K2MgMnF6 (C2/m)

K2MgMnF6 was built from K2MgFeF6 (C2/m; itself made from NaFeF3 by substitution) by replacing Fe by Mn.

We optimised the atoms and lattice with plane-wave PBE, keeping the symmetry. We then ran the hybrid HSE06 on the result. For comparison we relaxed it with the machine-learned potential PET-OMat-S+D3(BJ).

Computing times, on virtual CPUs of a shared Intel Xeon (Granite Rapids) server
Method | k-points | One run
PBE | 8×8×3 | 81 s on 2 CPUs
HSE06 | 5×5×2 | 4.2 min on 2 CPUs
PET-OMat-S+D3(BJ) | n/a | under 1 s on 1 CPU
One run is the wall time to compute the 10-atom cell from scratch, at fixed geometry with those k-points, plus any analysis of its bands, orbitals and charges, which differs between methods.

The formation energy's elemental references include antiferromagnetic fcc Mn. Bulk K2MgMnF6 was computed with parallel spins. At its relaxed geometry under PBE, the lower of two antiparallel starts ends within 15 meV per magnetic atom, so the true order is left open.

{"space_group": "C2/m (No. 12)", "abc_angstrom": [11.334, 3.227, 7.893], "angles": [90, 90.13, 90], "sites": [["F", "4i", 0.0535, 0, 0.242], ["F", "4i", 0.3768, 0, 0.4556], ["F", "4i", 0.3865, 0, 0.0444], ["Mg", "2a", 0, 0, 0], ["K", "4i", 0.7438, 0, 0.2464], ["Mn", "2c", 0, 0, 0.5]]}

K has 8 F at 2.69 to 2.79 Å; Mg has 6 F at 2.00 to 2.09 Å; Mn has 6 F at 2.13 to 2.16 Å.

Property | PBE | HSE06 | PET-OMat-S+D3(BJ)
Band gap (eV) | 2.46 | 5.34 | n/a
Formation energy (eV/atom) | −2.861 | n/a | n/a
Spin moment per atom (μB) | 0.50 | 0.50 | n/a
Volume per atom (Å³) | 14.44 | n/a | 14.07
Bulk modulus (GPa) | 52 | n/a | 56
Shear modulus (GPa) | 26 | n/a | 27

In PBE the valence edge is mainly Mn d and F p; the conduction edge is mainly Mn d.

At 0 K, PBE finds no imaginary vibration at the zone centre.